ZrSn3S6Se2 (R-3m)

This crystal was built from TiSn3S6Se2 (R-3m; itself made from SnS2 by substitution) by replacing Ti by Zr.

We optimised the atoms and lattice with plane-wave r2SCAN in our DFT code, keeping the symmetry. We then ran G0W0@r2SCAN (VASP) on the result.

Computing times, on virtual CPUs of a shared AMD EPYC server
Method | k-points | One run
r2SCAN (our DFT code) | 4×4×4 | 53 s on 1 CPU
TASK (GPAW) | 4×4×4 | not given
HSE06 (our DFT code) | 3×3×3 | 68 s on 2 CPUs
G0W0@r2SCAN (VASP) | 2×2×2 | not given
evGW0@r2SCAN (VASP) | 2×2×2 | not given
One run is the wall time to compute the 12-atom cell from scratch, at fixed geometry with those k-points, plus any analysis of its bands, orbitals and charges, which differs between methods.

The G0W0@r2SCAN gap is rough, as its basis and k-mesh aren't fully converged. The formation energy's elemental references include the S8 molecule. For the thermal conductivity, force constants were fitted to randomly displaced supercells, with k-meshes of their own, for the phonons' Boltzmann equation with three-phonon, four-phonon and isotope scattering. The crystal is perfect, ordered and at its 0 K volume, and conduction and scattering by electrons are left out. With r2SCAN or PBEsol, half of about 90 measured crystals came within a fifth and nine in ten within a factor of 2, not counting the softest and most anharmonic, for which no value is given. Heat that tunnels between modes is added, by Wigner's formula. A random alloy can conduct several times less than an ordered one, and tens of times less if its masses differ widely. A learned potential lacks long-range dipole forces, and is typically 10 to 25% from DFT.

The crystal is trigonal (R-3m). Its primitive cell in POSCAR format:
ZrSn3S6Se2
1.0
3.7686 2.1758 6.0338
-3.7686 2.1758 6.0338
0 -4.3516 6.0338
S Zr Se Sn
6 1 2 3
Direct
0.7451 0.7451 0.2656
0.7451 0.2656 0.7451
0.2656 0.7451 0.7451
0.2549 0.2549 0.7344
0.2549 0.7344 0.2549
0.7344 0.2549 0.2549
0.5 0.5 0.5
0.7543 0.7543 0.7543
0.2457 0.2457 0.2457
0.5 0.5 0
0.5 0 0.5
0 0.5 0.5

At 0 K, r2SCAN finds no imaginary vibration at the zone centre.

Property | Method and value
Band gap (eV) | r2SCAN gives 0.81, G0W0@r2SCAN gives 1.40
Formation energy (eV/atom) | r2SCAN gives −0.766
Volume per atom (Å³) | r2SCAN gives 24.74
Mean lattice thermal conductivity at 300 K (W/(m K)) | r2SCAN gives 2.02

In r2SCAN the gap is indirect; the valence edge is mainly S p; the conduction edge is mainly Sn s and Se p. With a new fit of force constants to other supercells, with denser k-meshes, and a denser mesh of phonons, r2SCAN gives a mean lattice thermal conductivity at 300 K of 2.26 W/(m K). The self-consistent evGW0@r2SCAN in the program VASP gives a band gap of 1.46 eV. The machine-learned potential PET-MAD-S 1.6 disagrees on the mean lattice thermal conductivity at 300 K, giving 4.45 W/(m K). LDA in the program VASP disagrees on the band gap, giving 0.35 eV.